Relaxed structures: BaFe2TiO6

A uniaxial stress strained BaFe2TiO6 along [0001]. Positive strain is tensile. Indices refer to the conventional cell of the ordered crystal (R3). The atoms and the rest of the lattice relaxed, so that the only stress is the imposed one.

BaFe2TiO6 (R3), spin-polarized, relaxed in r2SCAN (VASP):
{"group": "R3", "cell": {"a": 5.342, "c": 14.3}, "sites": [["Ba", "3a", 0, 0, 0.5101], ["Fe", "3a", 0, 0, 0.2576], ["Fe", "3a", 0, 0, 0.748], ["O", "9b", 0.0119, 0.344, 0.9952], ["O", "9b", 0.1486, 0.7921, 0.8162], ["Ti", "3a", 0, 0, 0.0503]]}

BaFe2TiO6 (R3), -1% uniaxial strain along [0001], spin-polarized, relaxed in r2SCAN (VASP):
{"group": "R3", "cell": {"a": 5.355, "c": 14.155}, "sites": [["Ba", "3a", 0, 0, 0.4907], ["Fe", "3a", 0, 0, 0.2515], ["Fe", "3a", 0, 0, 0.7427], ["O", "9b", 0.001, 0.3225, 0.6715], ["O", "9b", 0.0235, 0.543, 0.5168], ["Ti", "3a", 0, 0, 0.9504]]}

BaFe2TiO6 (R3), -1% uniaxial strain along [0001], spin-polarized, relaxed in PBEsol (VASP):
{"group": "R3", "cell": {"a": 5.309, "c": 14.055}, "sites": [["Ba", "3a", 0, 0, 0.5093], ["Fe", "3a", 0, 0, 0.2584], ["Fe", "3a", 0, 0, 0.7481], ["O", "9b", 0.0027, 0.3238, 0.3283], ["O", "9b", 0.1504, 0.7941, 0.8167], ["Ti", "3a", 0, 0, 0.0492]]}

BaFe2TiO6 (R3), +1% uniaxial strain along [0001], spin-polarized, relaxed in r2SCAN (VASP):
{"group": "R3", "cell": {"a": 5.331, "c": 14.441}, "sites": [["Ba", "3a", 0, 0, 0.5109], ["Fe", "3a", 0, 0, 0.2578], ["Fe", "3a", 0, 0, 0.7477], ["O", "9b", 0.012, 0.3437, 0.9951], ["O", "9b", 0.1499, 0.7937, 0.8158], ["Ti", "3a", 0, 0, 0.0508]]}

BaFe2TiO6 (R3), +1% uniaxial strain along [0001], spin-polarized, relaxed in PBEsol (VASP):
{"group": "R3", "cell": {"a": 5.283, "c": 14.339}, "sites": [["Ba", "3a", 0, 0, 0.489], ["Fe", "3a", 0, 0, 0.253], ["Fe", "3a", 0, 0, 0.7413], ["O", "9b", 0.0115, 0.3425, 0.3383], ["O", "9b", 0.022, 0.5355, 0.5173], ["Ti", "3a", 0, 0, 0.9496]]}

BaFe2TiO6 (R3), +2% uniaxial strain along [0001], spin-polarized, relaxed in r2SCAN (VASP):
{"group": "R3", "cell": {"a": 5.319, "c": 14.584}, "sites": [["Ba", "3a", 0, 0, 0.4882], ["Fe", "3a", 0, 0, 0.2528], ["Fe", "3a", 0, 0, 0.7417], ["O", "9b", 0.0018, 0.3231, 0.6716], ["O", "9b", 0.0224, 0.5381, 0.518], ["Ti", "3a", 0, 0, 0.9485]]}

BaFe2TiO6 (R3), +2% uniaxial strain along [0001], spin-polarized, relaxed in PBEsol (VASP):
{"group": "R3", "cell": {"a": 5.27, "c": 14.481}, "sites": [["Ba", "3a", 0, 0, 0.5119], ["Fe", "3a", 0, 0, 0.259], ["Fe", "3a", 0, 0, 0.7464], ["O", "9b", 0.0023, 0.3244, 0.3283], ["O", "9b", 0.1543, 0.7994, 0.8156], ["Ti", "3a", 0, 0, 0.051]]}

BaFe2TiO6 (R3), +2% uniaxial strain along [0001], other dimensions held, spin-polarized, relaxed in r2SCAN (VASP):
{"group": "R3", "cell": {"a": 5.342, "c": 14.584}, "sites": [["Ba", "3a", 0, 0, 0.5117], ["Fe", "3a", 0, 0, 0.2586], ["Fe", "3a", 0, 0, 0.7478], ["O", "9b", 0.0129, 0.3436, 0.995], ["O", "9b", 0.15, 0.7939, 0.8151], ["Ti", "3a", 0, 0, 0.0514]]}

BaFe2TiO6 (R3), +2% uniaxial strain along [0001], other dimensions held, spin-polarized, relaxed in PBEsol (VASP):
{"group": "R3", "cell": {"a": 5.296, "c": 14.481}, "sites": [["Ba", "3a", 0, 0, 0.5118], ["Fe", "3a", 0, 0, 0.2592], ["Fe", "3a", 0, 0, 0.7472], ["O", "9b", 0.0009, 0.3233, 0.3283], ["O", "9b", 0.1532, 0.7979, 0.8154], ["Ti", "3a", 0, 0, 0.0508]]}
